Relaxed structures: TaNbSi

Films of TaNbSi with (110) faces were cut to different thicknesses. Each has the bulk's composition, and bare surfaces. Indices refer to the conventional cell of the ordered crystal (Fmmm). On the tetragonal axes of the simpler crystal in which Nb and Ta aren't told apart, (110) is of the type {112}. The in-plane lattice was held at the bulk's, and all atoms relaxed.

The (110) surface of TaNbSi (Fmmm), 4.4 Å film, relaxed in r2SCAN:
12
Lattice="8.7376 0 0 0 5.0557 0 0 0 16.6154" pbc="T T F"
Si 2.22 1.107 7.031
Si 6.518 1.107 7.031
Ta 4.369 2.478 7.007
Nb 1.538 3.64 7.362
Nb 7.2 3.64 7.362
Ta 4.369 5.031 8.196
Ta 0 1.222 8.42
Nb 2.831 2.613 9.253
Nb 5.906 2.613 9.253
Si 2.149 0.091 9.585
Si 6.588 0.091 9.585
Ta 0 3.775 9.609

The (110) surface of TaNbSi (Fmmm), 4.4 Å film, relaxed in PBEsol:
12
Lattice="8.6825 0 0 0 5.0253 0 0 0 16.6154" pbc="T T F"
Si 2.194 1.101 7.023
Si 6.489 1.101 7.023
Ta 4.341 2.475 7.01
Nb 1.516 3.624 7.373
Nb 7.166 3.624 7.373
Ta 4.341 5.009 8.179
Ta 0 1.207 8.437
Nb 2.825 2.592 9.242
Nb 5.858 2.592 9.242
Si 2.147 0.09 9.593
Si 6.535 0.09 9.593
Ta 0 3.741 9.606

The (110) surface of TaNbSi (Fmmm), 6.6 Å film, relaxed in r2SCAN:
18
Lattice="8.7376 0 0 0 5.0557 0 0 0 18.8037" pbc="T T F"
Si 2.147 1.15 7.036
Si 6.59 1.15 7.036
Ta 4.369 2.515 6.959
Nb 1.38 3.644 7.36
Nb 7.357 3.644 7.36
Ta 4.369 5.042 7.962
Ta 0 1.294 8.543
Nb 2.883 2.484 9.402
Nb 5.854 2.484 9.402
Si 2.139 5.012 9.402
Si 6.598 5.012 9.402
Ta 0 3.673 10.26
Ta 4.369 4.981 10.842
Nb 1.38 1.323 11.444
Nb 7.357 1.323 11.444
Ta 4.369 2.452 11.845
Si 2.147 3.817 11.768
Si 6.59 3.817 11.768

The (110) surface of TaNbSi (Fmmm), 6.6 Å film, relaxed in PBEsol:
18
Lattice="8.6825 0 0 0 5.0253 0 0 0 18.8037" pbc="T T F"
Si 2.123 1.15 7.032
Si 6.56 1.15 7.032
Ta 4.341 2.51 6.985
Nb 1.361 3.631 7.371
Nb 7.322 3.631 7.371
Ta 4.341 5.024 7.962
Ta 0 1.291 8.555
Nb 2.867 2.469 9.402
Nb 5.816 2.469 9.402
Si 2.124 4.981 9.402
Si 6.559 4.981 9.402
Ta 0 3.646 10.249
Ta 4.341 4.939 10.842
Nb 1.361 1.307 11.433
Nb 7.322 1.307 11.433
Ta 4.341 2.427 11.818
Si 2.123 3.787 11.772
Si 6.56 3.787 11.772

The (110) surface of TaNbSi (Fmmm), 8.8 Å film, relaxed in r2SCAN:
24
Lattice="8.7376 0 0 0 5.0557 0 0 0 20.9919" pbc="T T F"
Ta 4.369 2.493 6.949
Si 2.157 1.133 7.031
Si 6.581 1.133 7.031
Nb 1.425 3.626 7.358
Nb 7.312 3.626 7.358
Ta 4.369 5.009 7.951
Ta 0 1.226 8.582
Nb 2.921 2.452 9.37
Nb 5.817 2.452 9.37
Si 2.169 5.01 9.402
Si 6.569 5.01 9.402
Ta 0 3.672 10.114
Ta 4.369 0.009 10.878
Nb 1.448 1.229 11.622
Nb 7.289 1.229 11.622
Si 2.2 3.727 11.59
Si 6.538 3.727 11.59
Ta 4.369 2.455 12.41
Ta 0 3.728 13.041
Nb 2.943 0.055 13.634
Nb 5.794 0.055 13.634
Ta 0 1.189 14.043
Si 2.212 2.548 13.961
Si 6.526 2.548 13.961

The (110) surface of TaNbSi (Fmmm), 8.8 Å film, relaxed in PBEsol:
24
Lattice="8.6825 0 0 0 5.0253 0 0 0 20.9919" pbc="T T F"
Si 2.129 1.136 7.035
Si 6.554 1.136 7.035
Ta 4.341 2.489 6.975
Nb 1.396 3.617 7.372
Nb 7.287 3.617 7.372
Ta 4.341 4.993 7.95
Ta 0 1.233 8.603
Nb 2.907 2.441 9.378
Nb 5.775 2.441 9.378
Si 2.152 4.984 9.404
Si 6.53 4.984 9.404
Ta 0 3.648 10.125
Ta 4.341 0.011 10.867
Nb 1.434 1.219 11.614
Nb 7.248 1.219 11.614
Si 2.189 3.701 11.588
Si 6.494 3.701 11.588
Ta 4.341 2.426 12.389
Ta 0 3.692 13.042
Nb 2.945 0.042 13.62
Nb 5.737 0.042 13.62
Ta 0 1.17 14.017
Si 2.212 2.523 13.957
Si 6.47 2.523 13.957
